Relaxed structures: BaSr2Mg3O6

In BaSr2Mg3O6, every Mg atom was replaced by Ca, Co, Zn or Cd. Each began in the structure of BaSr2Mg3O6, and the atoms and the lattice relaxed within its symmetry.

BaSr2Mg3O6 (C2), relaxed in r2SCAN+rVV10:
{"group": "C2", "cell": {"a": 10.0, "b": 5.731, "c": 6.564, "beta": 91.18}, "sites": [["Ba", "2a", 0, 0.3424, 0], ["Mg", "2b", 0, 0.418, 0.5], ["Mg", "4c", 0.208, 0.7911, 0.1696], ["O", "4c", 0.054, 0.6496, 0.2933], ["O", "4c", 0.1552, 0.2581, 0.6098], ["O", "4c", 0.2226, 0.0955, 0.0498], ["Sr", "4c", 0.172, 0.8255, 0.6602]]}

BaSr2Ca3O6 (C2), relaxed in PBEsol:
{"group": "C2", "cell": {"a": 10.704, "b": 5.918, "c": 7.1, "beta": 90.28}, "sites": [["Ba", "2b", 0, 0.6458, 0.5], ["Ca", "2a", 0, 0.6247, 0], ["Ca", "4c", 0.1961, 0.1981, 0.3456], ["O", "4c", 0.0268, 0.3611, 0.2241], ["O", "4c", 0.1718, 0.7828, 0.8853], ["O", "4c", 0.2087, 0.8298, 0.3971], ["Sr", "4c", 0.1728, 0.1928, 0.8642]]}

BaSr2Ca3O6 (C2), relaxed in r2SCAN:
{"group": "C2", "cell": {"a": 10.805, "b": 5.945, "c": 7.146, "beta": 90.17}, "sites": [["Ba", "2b", 0, 0.6471, 0.5], ["Ca", "2a", 0, 0.6251, 0], ["Ca", "4c", 0.1968, 0.199, 0.3468], ["O", "4c", 0.0286, 0.3589, 0.2221], ["O", "4c", 0.1705, 0.7822, 0.8834], ["O", "4c", 0.2095, 0.8298, 0.395], ["Sr", "4c", 0.1717, 0.1941, 0.8675]]}

BaSr2Ca3O6 (C2), relaxed in r2SCAN+rVV10:
{"group": "C2", "cell": {"a": 10.817, "b": 5.885, "c": 7.099, "beta": 90.22}, "sites": [["Ba", "2b", 0, 0.6494, 0.5], ["Ca", "2a", 0, 0.6282, 0], ["Ca", "4c", 0.1967, 0.2, 0.3501], ["O", "4c", 0.0294, 0.3568, 0.2208], ["O", "4c", 0.1696, 0.7814, 0.879], ["O", "4c", 0.2088, 0.8269, 0.39], ["Sr", "4c", 0.1705, 0.1961, 0.8724]]}

BaSr2Co3O6 (C2), spin-polarized, relaxed in HSE06:
{"group": "C2", "cell": {"a": 10.006, "b": 5.715, "c": 6.632, "beta": 90.92}, "sites": [["Ba", "2a", 0, 0.3508, 0], ["Co", "2b", 0, 0.4033, 0.5], ["Co", "4c", 0.2057, 0.7938, 0.1644], ["O", "4c", 0.0549, 0.6502, 0.2979], ["O", "4c", 0.1545, 0.2483, 0.614], ["O", "4c", 0.2248, 0.1105, 0.0654], ["Sr", "4c", 0.1706, 0.8201, 0.6471]]}

BaSr2Co3O6 (C2), spin-polarized, relaxed in PBEsol:
{"group": "C2", "cell": {"a": 9.672, "b": 5.576, "c": 6.557, "beta": 90.77}, "sites": [["Ba", "2a", 0, 0.3447, 0], ["Co", "2b", 0, 0.3918, 0.5], ["Co", "4c", 0.19, 0.8086, 0.1665], ["O", "4c", 0.0594, 0.6423, 0.3101], ["O", "4c", 0.1572, 0.2621, 0.6222], ["O", "4c", 0.2333, 0.093, 0.0386], ["Sr", "4c", 0.1738, 0.8257, 0.6604]]}

BaSr2Co3O6 (C2), spin-polarized, relaxed in r2SCAN:
{"group": "C2", "cell": {"a": 9.938, "b": 5.701, "c": 6.622, "beta": 91.02}, "sites": [["Ba", "2a", 0, 0.3492, 0], ["Co", "2b", 0, 0.4021, 0.5], ["Co", "4c", 0.2033, 0.7959, 0.1647], ["O", "4c", 0.0567, 0.6498, 0.3018], ["O", "4c", 0.1548, 0.2511, 0.6149], ["O", "4c", 0.2308, 0.1059, 0.0603], ["Sr", "4c", 0.1709, 0.8217, 0.6483]]}

BaSr2Co3O6 (C2), spin-polarized, relaxed in r2SCAN+rVV10:
{"group": "C2", "cell": {"a": 9.892, "b": 5.687, "c": 6.58, "beta": 91.32}, "sites": [["Ba", "2a", 0, 0.3476, 0], ["Co", "2b", 0, 0.4021, 0.5], ["Co", "4c", 0.2016, 0.7976, 0.1659], ["O", "4c", 0.0556, 0.6499, 0.3017], ["O", "4c", 0.156, 0.2513, 0.6133], ["O", "4c", 0.2305, 0.1034, 0.0559], ["Sr", "4c", 0.1714, 0.8229, 0.6515]]}

BaSr2Zn3O6 (C2), relaxed in HSE06:
{"group": "C2", "cell": {"a": 10.03, "b": 5.708, "c": 6.613, "beta": 90.78}, "sites": [["Ba", "2a", 0, 0.3475, 0], ["O", "4c", 0.055, 0.6525, 0.2955], ["O", "4c", 0.153, 0.2494, 0.6141], ["O", "4c", 0.2219, 0.1093, 0.0663], ["Sr", "4c", 0.1704, 0.8198, 0.6475], ["Zn", "2b", 0, 0.4057, 0.5], ["Zn", "4c", 0.2065, 0.7924, 0.1639]]}

BaSr2Zn3O6 (C2), relaxed in PBEsol:
{"group": "C2", "cell": {"a": 9.965, "b": 5.668, "c": 6.572, "beta": 90.78}, "sites": [["Ba", "2a", 0, 0.3479, 0], ["O", "4c", 0.0545, 0.6528, 0.2961], ["O", "4c", 0.1535, 0.2487, 0.6144], ["O", "4c", 0.2216, 0.1106, 0.0668], ["Sr", "4c", 0.1705, 0.8197, 0.6472], ["Zn", "2b", 0, 0.4029, 0.5], ["Zn", "4c", 0.2052, 0.7929, 0.1634]]}

BaSr2Zn3O6 (C2), relaxed in r2SCAN+rVV10:
{"group": "C2", "cell": {"a": 9.993, "b": 5.693, "c": 6.544, "beta": 91.33}, "sites": [["Ba", "2a", 0, 0.3434, 0], ["O", "4c", 0.0533, 0.6541, 0.2951], ["O", "4c", 0.1546, 0.2525, 0.6096], ["O", "4c", 0.2219, 0.1009, 0.0558], ["Sr", "4c", 0.1716, 0.8231, 0.655], ["Zn", "2b", 0, 0.4082, 0.5], ["Zn", "4c", 0.2041, 0.7935, 0.1675]]}

BaSr2Cd3O6 (C2), relaxed in PBEsol:
{"group": "C2", "cell": {"a": 10.531, "b": 5.847, "c": 6.985, "beta": 90.6}, "sites": [["Ba", "2a", 0, 0.3558, 0], ["Cd", "2b", 0, 0.3647, 0.5], ["Cd", "4c", 0.1944, 0.8039, 0.1498], ["O", "4c", 0.0359, 0.6458, 0.2851], ["O", "4c", 0.1673, 0.2184, 0.6148], ["O", "4c", 0.2123, 0.1659, 0.1016], ["Sr", "4c", 0.1686, 0.8058, 0.6273]]}

BaSr2Cd3O6 (C2), relaxed in r2SCAN:
{"group": "C2", "cell": {"a": 10.634, "b": 5.863, "c": 7.024, "beta": 90.47}, "sites": [["Ba", "2a", 0, 0.3533, 0], ["Cd", "2b", 0, 0.3639, 0.5], ["Cd", "4c", 0.1947, 0.8028, 0.1485], ["O", "4c", 0.0374, 0.647, 0.2868], ["O", "4c", 0.1661, 0.2208, 0.6179], ["O", "4c", 0.2133, 0.166, 0.1034], ["Sr", "4c", 0.1679, 0.8048, 0.6249]]}

BaSr2Cd3O6 (C2), relaxed in r2SCAN+rVV10:
{"group": "C2", "cell": {"a": 10.651, "b": 5.793, "c": 6.97, "beta": 90.14}, "sites": [["Ba", "2a", 0, 0.3501, 0], ["Cd", "2b", 0, 0.3585, 0.5], ["Cd", "4c", 0.1943, 0.8013, 0.1443], ["O", "4c", 0.0382, 0.6486, 0.2879], ["O", "4c", 0.1651, 0.223, 0.6234], ["O", "4c", 0.2124, 0.17, 0.1092], ["Sr", "4c", 0.1667, 0.8028, 0.6203]]}
